Relaxed structures: MgCo2O4

The crystal structure of MgCo2O4 was changed from Pmmn to I41/amd or Fd-3m. The composition was held, and the atoms and the lattice relaxed within each structure's symmetry.

MgCo2O4 (Pmmn), relaxed in PBE:
{"group": "Pmmn", "origin": 2, "cell": {"a": 5.627, "b": 9.983, "c": 4.875}, "sites": [["Co", "4d", 0, 0, 0.5], ["Co", "4e", 0.25, 0.5092, 0.0083], ["Mg", "2a", 0.25, 0.25, 0.9704], ["Mg", "2b", 0.25, 0.75, 0.6449], ["O", "4e", 0.25, 0.0955, 0.6836], ["O", "4e", 0.25, 0.6036, 0.3496], ["O", "8g", 0.0015, 0.1072, 0.1664]]}

MgCo2O4 (Fd-3m), started as I41/amd, relaxed in PBE:
{"group": "Fd-3m", "origin": 2, "cell": {"a": 8.165}, "sites": [["Co", "16d", 0, 0, 0.5], ["Mg", "8a", 0.125, 0.125, 0.125], ["O", "32e", 0.0145, 0.0145, 0.7355]]}
